Relaxed structures: ZnAl2SiN4

In ZnAl2SiN4, a fraction x of the Al atoms was replaced by In. Every composition used one cell of 16 atoms with 4 of these sites, and the atoms and the lattice relaxed.

ZnAl2SiN4 (I-42m), relaxed in HSE06 (VASP):
{"group": "I-42m", "cell": {"a": 4.41, "c": 8.484}, "sites": [["Al", "4d", 0, 0.5, 0.25], ["N", "8i", 0.2217, 0.2217, 0.8741], ["Si", "2a", 0, 0, 0], ["Zn", "2b", 0, 0, 0.5]]}

ZnAl2SiN4 (I-42m), relaxed in SG4 (VASP):
{"group": "I-42m", "cell": {"a": 4.402, "c": 8.496}, "sites": [["Al", "4d", 0, 0.5, 0.25], ["N", "8i", 0.2229, 0.2229, 0.8744], ["Si", "2a", 0, 0, 0], ["Zn", "2b", 0, 0, 0.5]]}

Zn2Al3InSi2N8 (C2), relaxed in PBEsol (VASP) (doubtful: it relaxed to a cell whose proportions differ from the given one's by over 8%):
{"group": "C2", "cell": {"a": 6.347, "b": 8.651, "c": 6.356, "beta": 90.02}, "sites": [["Al", "2a", 0, 0.9991, 0], ["Al", "2b", 0, 0.0003, 0.5], ["Al", "2b", 0, 0.5, 0.5], ["In", "2a", 0, 0.5008, 0], ["N", "4c", 0.0253, 0.6343, 0.2742], ["N", "4c", 0.0296, 0.1244, 0.75], ["N", "4c", 0.2288, 0.8619, 0.0271], ["N", "4c", 0.2474, 0.3791, 0.5284], ["Si", "4c", 0.2481, 0.7501, 0.2561], ["Zn", "4c", 0.2487, 0.2501, 0.2559]]}

Zn2Al3InSi2N8 (C2), relaxed in r2SCAN (VASP):
{"group": "C2", "cell": {"a": 6.354, "b": 8.624, "c": 6.366, "beta": 90.03}, "sites": [["Al", "2a", 0, 0.9988, 0], ["Al", "2b", 0, 0.0004, 0.5], ["Al", "2b", 0, 0.5002, 0.5], ["In", "2a", 0, 0.5008, 0], ["N", "4c", 0.0265, 0.6339, 0.275], ["N", "4c", 0.0307, 0.124, 0.75], ["N", "4c", 0.2282, 0.862, 0.0287], ["N", "4c", 0.2473, 0.3796, 0.5292], ["Si", "4c", 0.2478, 0.7501, 0.2566], ["Zn", "4c", 0.2492, 0.2504, 0.2556]]}

Zn2Al3InSi2N8 (C2), relaxed in SG4 (VASP):
{"group": "C2", "cell": {"a": 6.34, "b": 8.624, "c": 6.349, "beta": 90.02}, "sites": [["Al", "2a", 0, 0.9991, 0], ["Al", "2b", 0, 0.0003, 0.5], ["Al", "2b", 0, 0.4999, 0.5], ["In", "2a", 0, 0.5009, 0], ["N", "4c", 0.0255, 0.6343, 0.2747], ["N", "4c", 0.03, 0.1242, 0.75], ["N", "4c", 0.2285, 0.8617, 0.0273], ["N", "4c", 0.2474, 0.3793, 0.5289], ["Si", "4c", 0.2481, 0.7501, 0.2562], ["Zn", "4c", 0.2485, 0.2502, 0.2562]]}

ZnAlInSiN4 (I-4), relaxed in HSE06 (VASP):
{"group": "I-4", "cell": {"a": 4.583, "c": 8.708}, "sites": [["Al", "2c", 0, 0.5, 0.25], ["In", "2d", 0, 0.5, 0.75], ["N", "8g", 0.1958, 0.757, 0.1166], ["Si", "2a", 0, 0, 0], ["Zn", "2b", 0, 0, 0.5]]}

ZnAlInSiN4 (I-4), relaxed in PBEsol (VASP) (doubtful: it relaxed to a cell whose proportions differ from the given one's by over 8%):
{"group": "I-4", "cell": {"a": 4.574, "c": 8.753}, "sites": [["Al", "2c", 0, 0.5, 0.25], ["In", "2d", 0, 0.5, 0.75], ["N", "8g", 0.1977, 0.245, 0.116], ["Si", "2a", 0, 0, 0], ["Zn", "2b", 0, 0, 0.5]]}

ZnAlInSiN4 (started in I-4), relaxed in r2SCAN (VASP):
{"group": "C2", "cell": {"a": 6.483, "b": 8.723, "c": 4.585, "beta": 134.99}, "sites": [["Al", "2b", 0, 0.75, 0.5], ["In", "2b", 0, 0.25, 0.5], ["N", "4c", 0.1954, 0.6162, 0.951], ["N", "4c", 0.2443, 0.3838, 0.4398], ["Si", "2a", 0, 0.5, 0], ["Zn", "2a", 0, 0, 0]]}

ZnAlInSiN4 (started in I-4), relaxed in SG4 (VASP):
{"group": "C2", "cell": {"a": 6.464, "b": 8.723, "c": 4.571, "beta": 135.0}, "sites": [["Al", "2b", 0, 0.25, 0.5], ["In", "2b", 0, 0.75, 0.5], ["N", "4c", 0.1969, 0.3841, 0.9519], ["N", "4c", 0.245, 0.6159, 0.4419], ["Si", "2a", 0, 0.5, 0], ["Zn", "2a", 0, 0.0001, 0]]}

Zn2AlIn3Si2N8 (C2), relaxed in PBEsol (VASP) (doubtful: it relaxed to a cell whose proportions differ from the given one's by over 8%):
{"group": "C2", "cell": {"a": 6.56, "b": 8.968, "c": 6.565, "beta": 90.03}, "sites": [["Al", "2a", 0, 0.4986, 0], ["In", "2a", 0, 0.0032, 0], ["In", "2b", 0, 0.0002, 0.5], ["In", "2b", 0, 0.4981, 0.5], ["N", "4c", 0.0239, 0.8563, 0.2485], ["N", "4c", 0.0326, 0.3655, 0.7744], ["N", "4c", 0.2277, 0.6297, 0.0307], ["N", "4c", 0.2483, 0.1487, 0.5264], ["Si", "4c", 0.2462, 0.7499, 0.2442], ["Zn", "4c", 0.2491, 0.2499, 0.243]]}

Zn2AlIn3Si2N8 (C2), relaxed in r2SCAN (VASP):
{"group": "C2", "cell": {"a": 6.579, "b": 8.952, "c": 6.584, "beta": 90.02}, "sites": [["Al", "2a", 0, 0.4984, 0], ["In", "2a", 0, 0.0035, 0], ["In", "2b", 0, 0.0003, 0.5], ["In", "2b", 0, 0.4978, 0.5], ["N", "4c", 0.0252, 0.8564, 0.2484], ["N", "4c", 0.0344, 0.3656, 0.7753], ["N", "4c", 0.2268, 0.6292, 0.0319], ["N", "4c", 0.2483, 0.1488, 0.5282], ["Si", "4c", 0.2456, 0.7498, 0.2437], ["Zn", "4c", 0.2497, 0.2501, 0.2433]]}

Zn2AlIn3Si2N8 (C2), relaxed in SG4 (VASP):
{"group": "C2", "cell": {"a": 6.557, "b": 8.94, "c": 6.562, "beta": 90.03}, "sites": [["Al", "2a", 0, 0.4985, 0], ["In", "2a", 0, 0.0034, 0], ["In", "2b", 0, 0.0003, 0.5], ["In", "2b", 0, 0.498, 0.5], ["N", "4c", 0.024, 0.8561, 0.2484], ["N", "4c", 0.0332, 0.3654, 0.7748], ["N", "4c", 0.2272, 0.6296, 0.0313], ["N", "4c", 0.2483, 0.1491, 0.5264], ["Si", "4c", 0.246, 0.7498, 0.2442], ["Zn", "4c", 0.2489, 0.25, 0.2424]]}

ZnIn2SiN4 (I-42m), relaxed in HSE06 (VASP):
{"group": "I-42m", "cell": {"a": 4.719, "c": 9.138}, "sites": [["In", "4d", 0, 0.5, 0.25], ["N", "8i", 0.2194, 0.2194, 0.8932], ["Si", "2a", 0, 0, 0], ["Zn", "2b", 0, 0, 0.5]]}

ZnIn2SiN4 (I-42m), relaxed in SG4 (VASP):
{"group": "I-42m", "cell": {"a": 4.702, "c": 9.155}, "sites": [["In", "4d", 0, 0.5, 0.25], ["N", "8i", 0.2215, 0.2215, 0.3942], ["Si", "2b", 0, 0, 0.5], ["Zn", "2a", 0, 0, 0]]}
